Mg3HgZn2O6 (P3m1)

This crystal was modelled from Mg3CdZn2O6 (P3m1; itself made from ZnO by substitution) by replacing Cd by Hg.

Method
The geometry is from PBEsol (420 eV cutoff) under symmetry constraints. Single-point runs followed with the hybrid HSE03. Values from the machine-learned potential MACE-MPA-0 and r2SCAN follow a separate relaxation.

Computing times, on virtual CPUs of a shared Intel Xeon (Granite Rapids) server
Method | k-points | One run
PBEsol | 12×12×2 | 81 s on 1 CPU
r2SCAN | 12×12×2 | 73 s on 1 CPU
HSE03 | 7×7×1 | 4.5 min on 1 CPU
MACE-MPA-0 | n/a | under 1 s on 1 CPU
One run is the wall time to compute the 12-atom cell from scratch, at fixed geometry with those k-points, plus any analysis of its bands, orbitals and charges, which differs between methods.

Spin-orbit coupling is left out of the properties listed below, though the crystal holds Hg.

Structure
The crystal is trigonal (P3m1). Its primitive cell in extended XYZ format, in Å:
12
Lattice="3.2886 0 0 -1.6443 2.848 0 0 0 16.1617" pbc="T T T"
O 0 0 4.518
O 1.644 0.949 1.974
O 0 0 10.485
O 1.644 0.949 7.068
O 0 0 15.561
O 1.644 0.949 12.984
Mg 0 0 2.537
Mg 0 0 13.583
Mg 1.644 0.949 11.01
Zn 1.644 0.949 0.012
Zn 1.644 0.949 5.131
Hg 0 0 8.239

Mg has 4 O at 1.97 to 1.99 Å; Zn has 4 O at 1.94 to 2.00 Å; Hg has 4 O at 2.23 to 2.25 Å.

Properties
Property | Method and value
Band gap (eV) | PBEsol gives 0.13, HSE03 gives 1.06, r2SCAN gives 0.40
Formation energy (eV/atom) | PBEsol gives −1.830, r2SCAN gives −1.985
Volume per atom (Å³) | PBEsol gives 12.61, MACE-MPA-0 gives 13.09, r2SCAN gives 12.61
Bulk modulus (GPa) | MACE-MPA-0 gives 109
Harmonic-mean electron mass (m_e) | r2SCAN gives 0.318
Harmonic-mean hole mass (m_e) | r2SCAN gives 0.84

The PBEsol gap is so narrow that the bands may be crossed or inverted.

Stability
At 0 K, MACE-MPA-0 finds no imaginary vibration in a supercell of 48 atoms.